Relaxed structures: Ti2TaMo3

In Ti2TaMo3, every Ti atom was replaced by Zr, Nb or W. Each began in the structure of Ti2TaMo3, and the atoms and the lattice relaxed within its symmetry.

Ti2TaMo3 (P2/m), relaxed in PBEsol (our DFT code):
{"group": "P2/m", "cell": {"a": 2.788, "b": 4.333, "c": 7.828, "beta": 91.68}, "sites": [["Mo", "1a", 0, 0, 0], ["Mo", "2m", 0.3286, 0, 0.6707], ["Ta", "1f", 0, 0.5, 0.5], ["Ti", "2n", 0.3312, 0.5, 0.164]]}

Ti2TaMo3 (P2/m), relaxed in LDA (GPAW):
{"group": "P2/m", "cell": {"a": 2.763, "b": 4.3, "c": 7.752, "beta": 91.74}, "sites": [["Mo", "1a", 0, 0, 0], ["Mo", "2m", 0.3297, 0, 0.6707], ["Ta", "1f", 0, 0.5, 0.5], ["Ti", "2n", 0.3312, 0.5, 0.164]]}

Zr2TaMo3 (P2/m), relaxed in PBEsol (our DFT code):
{"group": "P2/m", "cell": {"a": 2.887, "b": 4.43, "c": 8.149, "beta": 92.23}, "sites": [["Mo", "1a", 0, 0, 0], ["Mo", "2m", 0.3325, 0, 0.6603], ["Ta", "1f", 0, 0.5, 0.5], ["Zr", "2n", 0.332, 0.5, 0.1707]]}

W2TaMo3 (P2/m), relaxed in PBEsol (our DFT code):
{"group": "P2/m", "cell": {"a": 2.75, "b": 4.447, "c": 7.743, "beta": 90.0}, "sites": [["Mo", "1a", 0, 0, 0], ["Mo", "2m", 0.3348, 0, 0.6702], ["Ta", "1f", 0, 0.5, 0.5], ["W", "2n", 0.3385, 0.5, 0.1637]]}

W2TaMo3 (P2/m), relaxed in LDA (GPAW):
{"group": "P2/m", "cell": {"a": 2.729, "b": 4.417, "c": 7.688, "beta": 90.07}, "sites": [["Mo", "1a", 0, 0, 0], ["Mo", "2m", 0.3341, 0, 0.6701], ["Ta", "1f", 0, 0.5, 0.5], ["W", "2n", 0.3388, 0.5, 0.1637]]}

W2TaMo3 (P2/m), held on the lattice of Ti2TaMo3, relaxed in r2SCAN (our DFT code):
{"group": "P2/m", "cell": {"a": 2.816, "b": 4.346, "c": 7.916, "beta": 91.55}, "sites": [["Mo", "1a", 0, 0, 0], ["Mo", "2m", 0.3352, 0, 0.671], ["Ta", "1f", 0, 0.5, 0.5], ["W", "2n", 0.3392, 0.5, 0.1635]]}

W2TaMo3 (P2/m), held on the lattice of Ti2TaMo3, relaxed in PBEsol (our DFT code):
{"group": "P2/m", "cell": {"a": 2.787, "b": 4.333, "c": 7.828, "beta": 91.68}, "sites": [["Mo", "1a", 0, 0, 0], ["Mo", "2m", 0.3342, 0, 0.6705], ["Ta", "1f", 0, 0.5, 0.5], ["W", "2n", 0.3391, 0.5, 0.1637]]}
